Relaxed structures: NiAl5

One point defect at a time was put into NiAl5: Ni vacancy; Al-on-Ni antisite. The perfect cell has 48 atoms. Its lattice was held, and the atoms relaxed.

NiAl5 (I4/mcm), relaxed in TM (VASP):
{"group": "I4/mcm", "cell": {"a": 6.118, "c": 9.768}, "sites": [["Al", "4c", 0, 0, 0], ["Al", "16l", 0.1547, 0.3453, 0.3568], ["Ni", "4a", 0, 0, 0.25]]}

A neutral Ni vacancy in NiAl5 (I4/mcm), 48-atom cell, relaxed in r2SCAN (our DFT code):
{"group": "I422", "cell": {"a": 8.723, "c": 19.536}, "sites": [["Al", "4e", 0, 0, 0.1249], ["Al", "4e", 0, 0, 0.3776], ["Al", "8f", 0, 0.5, 0.1254], ["Al", "16k", 0.0939, 0.2495, 0.4462], ["Al", "16k", 0.0939, 0.2499, 0.3025], ["Al", "16k", 0.0957, 0.2508, 0.947], ["Al", "16k", 0.0976, 0.2501, 0.8035], ["Ni", "2a", 0, 0, 0], ["Ni", "4c", 0, 0.5, 0], ["Ni", "4d", 0, 0.5, 0.25], ["Ni", "4e", 0, 0, 0.2499]]}

A neutral Ni vacancy in NiAl5 (I4/mcm), 48-atom cell, relaxed in PBEsol (our DFT code):
{"group": "I422", "cell": {"a": 8.709, "c": 19.579}, "sites": [["Al", "4e", 0, 0, 0.1251], ["Al", "4e", 0, 0, 0.3776], ["Al", "8f", 0, 0.5, 0.1254], ["Al", "16k", 0.0939, 0.2499, 0.3027], ["Al", "16k", 0.0942, 0.2497, 0.446], ["Al", "16k", 0.0952, 0.2506, 0.9466], ["Al", "16k", 0.0974, 0.2502, 0.8038], ["Ni", "2a", 0, 0, 0], ["Ni", "4c", 0, 0.5, 0], ["Ni", "4d", 0, 0.5, 0.25], ["Ni", "4e", 0, 0, 0.2499]]}

A neutral Ni vacancy in NiAl5 (I4/mcm), 48-atom cell, relaxed in TM (VASP):
{"group": "I422", "cell": {"a": 8.652, "c": 19.535}, "sites": [["Al", "4e", 0, 0, 0.125], ["Al", "4e", 0, 0, 0.3773], ["Al", "8f", 0, 0.5, 0.1253], ["Al", "16k", 0.0937, 0.2499, 0.3029], ["Al", "16k", 0.0938, 0.2489, 0.446], ["Al", "16k", 0.0952, 0.2507, 0.9465], ["Al", "16k", 0.0971, 0.2502, 0.804], ["Ni", "2a", 0, 0, 0], ["Ni", "4c", 0, 0.5, 0], ["Ni", "4d", 0, 0.5, 0.25], ["Ni", "4e", 0, 0, 0.2498]]}

A neutral Al-on-Ni antisite in NiAl5 (I4/mcm), 48-atom cell, relaxed in r2SCAN (our DFT code):
{"group": "I422", "cell": {"a": 8.723, "c": 19.536}, "sites": [["Al", "2b", 0, 0, 0.5], ["Al", "4e", 0, 0, 0.1244], ["Al", "4e", 0, 0, 0.3699], ["Al", "8f", 0, 0.5, 0.1267], ["Al", "16k", 0.0937, 0.2516, 0.3012], ["Al", "16k", 0.0943, 0.2511, 0.9466], ["Al", "16k", 0.099, 0.2501, 0.8042], ["Al", "16k", 0.0992, 0.2595, 0.4437], ["Ni", "2a", 0, 0, 0], ["Ni", "4c", 0, 0.5, 0], ["Ni", "4d", 0, 0.5, 0.25], ["Ni", "4e", 0, 0, 0.2472]]}

A neutral Al-on-Ni antisite in NiAl5 (I4/mcm), 48-atom cell, relaxed in PBEsol (our DFT code):
{"group": "I422", "cell": {"a": 8.709, "c": 19.579}, "sites": [["Al", "2b", 0, 0, 0.5], ["Al", "4e", 0, 0, 0.1242], ["Al", "4e", 0, 0, 0.3697], ["Al", "8f", 0, 0.5, 0.1268], ["Al", "16k", 0.0935, 0.2515, 0.3011], ["Al", "16k", 0.0944, 0.2513, 0.9465], ["Al", "16k", 0.0992, 0.2501, 0.8045], ["Al", "16k", 0.0993, 0.2596, 0.4434], ["Ni", "2a", 0, 0, 0], ["Ni", "4c", 0, 0.5, 0], ["Ni", "4d", 0, 0.5, 0.25], ["Ni", "4e", 0, 0, 0.247]]}

A neutral Al-on-Ni antisite in NiAl5 (I4/mcm), 48-atom cell, relaxed in TM (VASP):
{"group": "I422", "cell": {"a": 8.652, "c": 19.535}, "sites": [["Al", "2b", 0, 0, 0.5], ["Al", "4e", 0, 0, 0.1243], ["Al", "4e", 0, 0, 0.3701], ["Al", "8f", 0, 0.5, 0.1267], ["Al", "16k", 0.0931, 0.2513, 0.3013], ["Al", "16k", 0.0942, 0.2513, 0.9464], ["Al", "16k", 0.0991, 0.259, 0.4433], ["Al", "16k", 0.0991, 0.2501, 0.8047], ["Ni", "2a", 0, 0, 0], ["Ni", "4c", 0, 0.5, 0], ["Ni", "4d", 0, 0.5, 0.25], ["Ni", "4e", 0, 0, 0.2471]]}
